Relaxed structures: Fe4Pt3Ni5

One point defect at a time was put into Fe4Pt3Ni5: Ni vacancy (next to 4 Fe, 4 Ni and 4 Pt); Pt vacancy (next to 8 Fe and 4 Ni). The perfect cell has 48 atoms. Its lattice was held, and the atoms relaxed.

Fe4Pt3Ni5 (P4/mmm), spin-polarized, relaxed in r2SCAN:
{"group": "P4/mmm", "cell": {"a": 3.66, "c": 11.065}, "sites": [["Fe", "4i", 0, 0.5, 0.1683], ["Ni", "1c", 0.5, 0.5, 0], ["Ni", "2e", 0, 0.5, 0.5], ["Ni", "2h", 0.5, 0.5, 0.3384], ["Pt", "1a", 0, 0, 0], ["Pt", "2g", 0, 0, 0.3369]]}

Fe4Pt3Ni5 (P4/mmm), spin-polarized, relaxed in PBEsol:
{"group": "P4/mmm", "cell": {"a": 3.619, "c": 10.97}, "sites": [["Fe", "4i", 0, 0.5, 0.168], ["Ni", "1c", 0.5, 0.5, 0], ["Ni", "2e", 0, 0.5, 0.5], ["Ni", "2h", 0.5, 0.5, 0.3348], ["Pt", "1a", 0, 0, 0], ["Pt", "2g", 0, 0, 0.3351]]}

A neutral Ni vacancy (next to 4 Fe, 4 Ni and 4 Pt) in Fe4Pt3Ni5 (P4/mmm), 48-atom cell, spin-polarized, relaxed in r2SCAN:
{"group": "I4mm", "cell": {"a": 7.32, "c": 22.131}, "sites": [["Fe", "8d", 0, 0.2483, 0.166], ["Fe", "8d", 0, 0.2493, 0.8339], ["Fe", "8d", 0, 0.2513, 0.6658], ["Fe", "8d", 0, 0.2525, 0.3349], ["Ni", "2a", 0, 0, 0.079], ["Ni", "2a", 0, 0, 0.2534], ["Ni", "2a", 0, 0, 0.5786], ["Ni", "2a", 0, 0, 0.7491], ["Ni", "2a", 0, 0, 0.9193], ["Ni", "4b", 0, 0.5, 0.0805], ["Ni", "4b", 0, 0.5, 0.2498], ["Ni", "4b", 0, 0.5, 0.421], ["Ni", "8d", 0, 0.248, 0.4993], ["Ni", "8d", 0, 0.2517, 0.0002], ["Pt", "8c", 0.2481, 0.2481, 0.4181], ["Pt", "8c", 0.2496, 0.2496, 0.5817], ["Pt", "8c", 0.2498, 0.2498, 0.2501]]}

A neutral Ni vacancy (next to 4 Fe, 4 Ni and 4 Pt) in Fe4Pt3Ni5 (P4/mmm), 48-atom cell, spin-polarized, relaxed in PBEsol:
{"group": "I4mm", "cell": {"a": 7.238, "c": 21.94}, "sites": [["Fe", "8d", 0, 0.2495, 0.166], ["Fe", "8d", 0, 0.2503, 0.8341], ["Fe", "8d", 0, 0.2504, 0.6659], ["Fe", "8d", 0, 0.2507, 0.3345], ["Ni", "2a", 0, 0, 0.0822], ["Ni", "2a", 0, 0, 0.2512], ["Ni", "2a", 0, 0, 0.5817], ["Ni", "2a", 0, 0, 0.75], ["Ni", "2a", 0, 0, 0.9172], ["Ni", "4b", 0, 0.5, 0.0826], ["Ni", "4b", 0, 0.5, 0.2501], ["Ni", "4b", 0, 0.5, 0.4177], ["Ni", "8d", 0, 0.2489, 0.4995], ["Ni", "8d", 0, 0.2511, 0.9999], ["Pt", "8c", 0.2466, 0.2466, 0.4177], ["Pt", "8c", 0.2498, 0.2498, 0.5822], ["Pt", "8c", 0.2499, 0.2499, 0.2501]]}

A neutral Pt vacancy (next to 8 Fe and 4 Ni) in Fe4Pt3Ni5 (P4/mmm), 48-atom cell, spin-polarized, relaxed in r2SCAN:
{"group": "I4/mmm", "cell": {"a": 7.32, "c": 22.131}, "sites": [["Fe", "16n", 0, 0.2485, 0.0818], ["Fe", "16n", 0, 0.2501, 0.4157], ["Ni", "8h", 0.2454, 0.2454, 0], ["Ni", "16m", 0.2497, 0.2497, 0.1687], ["Ni", "16n", 0, 0.2486, 0.2494], ["Pt", "2b", 0, 0, 0.5], ["Pt", "4c", 0, 0.5, 0], ["Pt", "4e", 0, 0, 0.1646], ["Pt", "4e", 0, 0, 0.331], ["Pt", "8g", 0, 0.5, 0.1685]]}

A neutral Pt vacancy (next to 8 Fe and 4 Ni) in Fe4Pt3Ni5 (P4/mmm), 48-atom cell, spin-polarized, relaxed in PBEsol:
{"group": "I4/mmm", "cell": {"a": 7.238, "c": 21.94}, "sites": [["Fe", "16n", 0, 0.245, 0.0812], ["Fe", "16n", 0, 0.2503, 0.4161], ["Ni", "8h", 0.2458, 0.2458, 0], ["Ni", "16m", 0.2494, 0.2494, 0.1667], ["Ni", "16n", 0, 0.2502, 0.2498], ["Pt", "2b", 0, 0, 0.5], ["Pt", "4c", 0, 0.5, 0], ["Pt", "4e", 0, 0, 0.166], ["Pt", "4e", 0, 0, 0.3322], ["Pt", "8g", 0, 0.5, "1/6"]]}
